Relaxed structures: LaIr2B2C

Films of LaIr2B2C with (100) faces were cut to different thicknesses. Each has the bulk's composition, and bare surfaces. The in-plane lattice was held at the bulk's, and all atoms relaxed.

LaIr2B2C (I4/mmm), relaxed in r2SCAN:
{"group": "I4/mmm", "cell": {"a": 3.875, "c": 10.491}, "sites": [["B", "4e", 0, 0, 0.3555], ["C", "2b", 0, 0, 0.5], ["Ir", "4d", 0, 0.5, 0.25], ["La", "2a", 0, 0, 0]]}

LaIr2B2C (I4/mmm), relaxed in PBEsol:
{"group": "I4/mmm", "cell": {"a": 3.847, "c": 10.449}, "sites": [["B", "4e", 0, 0, 0.355], ["C", "2b", 0, 0, 0.5], ["Ir", "4d", 0, 0.5, 0.25], ["La", "2a", 0, 0, 0]]}

LaIr2B2C (I4/mmm), relaxed in r2SCAN+SOC:
{"group": "I4/mmm", "cell": {"a": 3.866, "c": 10.53}, "sites": [["B", "4e", 0, 0, 0.3559], ["C", "2b", 0, 0, 0.5], ["Ir", "4d", 0, 0.5, 0.25], ["La", "2a", 0, 0, 0]]}

The (100) surface of LaIr2B2C (I4/mmm), 3.8 Å film, relaxed in r2SCAN:
12
Lattice="10.4906 0 0 0 3.8749 0 0 0 14.9233" pbc="T T F"
Ir 2.457 0 6.545
Ir 8.034 0 6.545
La 5.245 1.937 6.593
C 0 1.937 6.678
B 1.483 1.937 6.719
B 9.008 1.937 6.719
B 3.762 0 8.204
C 5.245 0 8.245
B 6.728 0 8.204
La 0 0 8.33
Ir 2.788 1.937 8.378
Ir 7.702 1.937 8.378

The (100) surface of LaIr2B2C (I4/mmm), 3.8 Å film, relaxed in PBEsol:
12
Lattice="10.4491 0 0 0 3.8465 0 0 0 14.9233" pbc="T T F"
Ir 2.463 0 6.544
Ir 7.986 0 6.544
C 0 1.923 6.637
La 5.225 1.923 6.646
B 1.486 1.923 6.694
B 8.963 1.923 6.694
B 3.738 0 8.229
B 6.711 0 8.229
La 0 0 8.277
C 5.225 0 8.287
Ir 2.762 1.923 8.379
Ir 7.687 1.923 8.379

The (100) surface of LaIr2B2C (I4/mmm), 3.8 Å film, relaxed in r2SCAN+SOC:
12
Lattice="10.5304 0 0 0 3.8662 0 0 0 14.9233" pbc="T T F"
Ir 2.463 0 6.549
Ir 8.067 0 6.549
La 5.265 1.933 6.588
C 0 1.933 6.674
B 1.482 1.933 6.719
B 9.048 1.933 6.719
B 3.783 0 8.204
C 5.265 0 8.25
B 6.747 0 8.204
La 0 0 8.335
Ir 2.802 1.933 8.374
Ir 7.728 1.933 8.374

The (100) surface of LaIr2B2C (I4/mmm), 5.8 Å film, relaxed in r2SCAN:
18
Lattice="10.4906 0 0 0 3.8749 0 0 0 16.8466" pbc="T T F"
C 0 1.937 6.458
Ir 2.516 0 6.561
Ir 7.974 0 6.561
B 1.473 1.937 6.568
La 5.245 1.937 6.617
B 9.017 1.937 6.568
La 0 0 8.423
B 3.695 0 8.423
C 5.245 0 8.423
B 6.796 0 8.423
Ir 2.624 1.937 8.423
Ir 7.867 1.937 8.423
La 5.245 1.937 10.23
Ir 2.516 0 10.285
Ir 7.974 0 10.285
B 1.473 1.937 10.278
B 9.017 1.937 10.278
C 0 1.937 10.388

The (100) surface of LaIr2B2C (I4/mmm), 5.8 Å film, relaxed in PBEsol:
18
Lattice="10.4491 0 0 0 3.8465 0 0 0 16.8466" pbc="T T F"
C 0 1.923 6.473
Ir 2.516 0 6.567
Ir 7.933 0 6.567
B 1.478 1.923 6.576
La 5.225 1.923 6.637
B 8.972 1.923 6.576
La 0 0 8.423
B 3.681 0 8.423
C 5.225 0 8.423
B 6.768 0 8.423
Ir 2.614 1.923 8.423
Ir 7.835 1.923 8.423
La 5.225 1.923 10.21
Ir 2.516 0 10.279
Ir 7.933 0 10.279
B 1.478 1.923 10.271
B 8.972 1.923 10.271
C 0 1.923 10.374

The (100) surface of LaIr2B2C (I4/mmm), 5.8 Å film, relaxed in r2SCAN+SOC:
18
Lattice="10.5304 0 0 0 3.8662 0 0 0 16.8466" pbc="T T F"
C 0 1.933 6.459
Ir 2.522 0 6.567
Ir 8.009 0 6.567
B 1.475 1.933 6.571
La 5.265 1.933 6.616
B 9.056 1.933 6.571
La 0 0 8.423
B 3.716 0 8.423
C 5.265 0 8.423
B 6.814 0 8.423
Ir 2.636 1.933 8.423
Ir 7.894 1.933 8.423
La 5.265 1.933 10.231
Ir 2.522 0 10.28
Ir 8.009 0 10.28
B 1.475 1.933 10.276
B 9.056 1.933 10.276
C 0 1.933 10.388

The (100) surface of LaIr2B2C (I4/mmm), 7.7 Å film, relaxed in r2SCAN:
24
Lattice="10.4906 0 0 0 3.8749 0 0 0 18.7698" pbc="T T F"
C 0 1.937 6.46
Ir 2.472 0 6.553
Ir 8.018 0 6.553
B 1.464 1.937 6.603
La 5.245 1.937 6.61
B 9.026 1.937 6.603
B 3.706 0 8.339
C 5.245 0 8.309
B 6.784 0 8.339
La 0 0 8.424
Ir 2.605 1.937 8.447
Ir 7.886 1.937 8.447
Ir 2.64 0 10.323
Ir 7.85 0 10.323
La 5.245 1.937 10.346
B 1.539 1.937 10.431
B 8.951 1.937 10.431
C 0 1.937 10.461
La 0 0 12.16
B 3.781 0 12.167
B 6.71 0 12.167
Ir 2.773 1.937 12.217
Ir 7.717 1.937 12.217
C 5.245 0 12.31

The (100) surface of LaIr2B2C (I4/mmm), 7.7 Å film, relaxed in PBEsol:
24
Lattice="10.4491 0 0 0 3.8465 0 0 0 18.7698" pbc="T T F"
C 0 1.923 6.467
Ir 2.478 0 6.565
Ir 7.971 0 6.565
B 1.47 1.923 6.609
B 8.979 1.923 6.609
La 5.225 1.923 6.661
La 0 0 8.401
B 3.691 0 8.356
C 5.225 0 8.353
B 6.758 0 8.356
Ir 2.594 1.923 8.453
Ir 7.855 1.923 8.453
Ir 2.63 0 10.317
Ir 7.819 0 10.317
C 0 1.923 10.417
B 1.534 1.923 10.414
La 5.225 1.923 10.369
B 8.915 1.923 10.414
La 0 0 12.109
B 3.755 0 12.161
B 6.694 0 12.161
Ir 2.747 1.923 12.205
Ir 7.702 1.923 12.205
C 5.225 0 12.303

The (100) surface of LaIr2B2C (I4/mmm), 7.7 Å film, relaxed in r2SCAN+SOC:
24
Lattice="10.5304 0 0 0 3.8662 0 0 0 18.7698" pbc="T T F"
C 0 1.933 6.463
Ir 2.48 0 6.565
Ir 8.051 0 6.565
B 1.465 1.933 6.604
La 5.265 1.933 6.604
B 9.065 1.933 6.604
B 3.727 0 8.344
C 5.265 0 8.304
B 6.803 0 8.344
La 0 0 8.435
Ir 2.613 1.933 8.448
Ir 7.918 1.933 8.448
Ir 2.653 0 10.321
Ir 7.878 0 10.321
La 5.265 1.933 10.335
B 1.538 1.933 10.426
B 8.992 1.933 10.426
C 0 1.933 10.466
La 0 0 12.166
B 3.8 0 12.166
B 6.731 0 12.166
Ir 2.785 1.933 12.204
Ir 7.745 1.933 12.204
C 5.265 0 12.307

The (100) surface of LaIr2B2C (I4/mmm), 9.6 Å film, relaxed in r2SCAN:
30
Lattice="10.4906 0 0 0 3.8749 0 0 0 20.6931" pbc="T T F"
Ir 2.475 0 6.543
Ir 8.016 0 6.543
C 0 1.937 6.457
B 1.464 1.937 6.605
La 5.245 1.937 6.604
B 9.027 1.937 6.605
B 3.709 0 8.346
C 5.245 0 8.294
B 6.782 0 8.346
La 0 0 8.433
Ir 2.623 1.937 8.427
Ir 7.868 1.937 8.427
Ir 2.663 0 10.347
Ir 7.828 0 10.347
C 0 1.937 10.347
B 1.527 1.937 10.347
La 5.245 1.937 10.347
B 8.964 1.937 10.347
La 0 0 12.26
B 3.709 0 12.347
B 6.782 0 12.347
Ir 2.623 1.937 12.266
Ir 7.868 1.937 12.266
C 5.245 0 12.399
B 1.464 1.937 14.088
La 5.245 1.937 14.089
B 9.027 1.937 14.088
Ir 2.475 0 14.15
Ir 8.016 0 14.15
C 0 1.937 14.236

The (100) surface of LaIr2B2C (I4/mmm), 9.6 Å film, relaxed in PBEsol:
30
Lattice="10.4491 0 0 0 3.8465 0 0 0 20.6931" pbc="T T F"
C 0 1.923 6.482
Ir 2.479 0 6.567
Ir 7.97 0 6.567
B 1.468 1.923 6.621
La 5.225 1.923 6.648
B 8.981 1.923 6.621
C 5.225 0 8.332
La 0 0 8.432
B 3.693 0 8.369
B 6.756 0 8.369
Ir 2.612 1.923 8.442
Ir 7.837 1.923 8.442
Ir 2.647 0 10.347
Ir 7.802 0 10.347
C 0 1.923 10.347
B 1.522 1.923 10.347
La 5.225 1.923 10.347
B 8.927 1.923 10.347
La 0 0 12.261
B 3.693 0 12.324
B 6.756 0 12.324
Ir 2.612 1.923 12.251
Ir 7.837 1.923 12.251
C 5.225 0 12.361
La 5.225 1.923 14.045
Ir 2.479 0 14.126
Ir 7.97 0 14.126
B 1.468 1.923 14.072
B 8.981 1.923 14.072
C 0 1.923 14.211

The (100) surface of LaIr2B2C (I4/mmm), 9.6 Å film, relaxed in r2SCAN+SOC:
30
Lattice="10.5304 0 0 0 3.8662 0 0 0 20.6931" pbc="T T F"
C 0 1.933 6.458
Ir 2.483 0 6.558
Ir 8.048 0 6.558
B 1.464 1.933 6.604
La 5.265 1.933 6.602
B 9.066 1.933 6.604
C 5.265 0 8.295
La 0 0 8.437
B 3.731 0 8.354
B 6.8 0 8.354
Ir 2.633 1.933 8.433
Ir 7.897 1.933 8.433
Ir 2.675 0 10.347
Ir 7.855 0 10.347
C 0 1.933 10.347
B 1.525 1.933 10.347
La 5.265 1.933 10.347
B 9.006 1.933 10.347
La 0 0 12.256
B 3.731 0 12.339
B 6.8 0 12.339
Ir 2.633 1.933 12.26
Ir 7.897 1.933 12.26
C 5.265 0 12.398
Ir 2.483 0 14.135
Ir 8.048 0 14.135
B 1.464 1.933 14.089
La 5.265 1.933 14.091
B 9.066 1.933 14.089
C 0 1.933 14.235
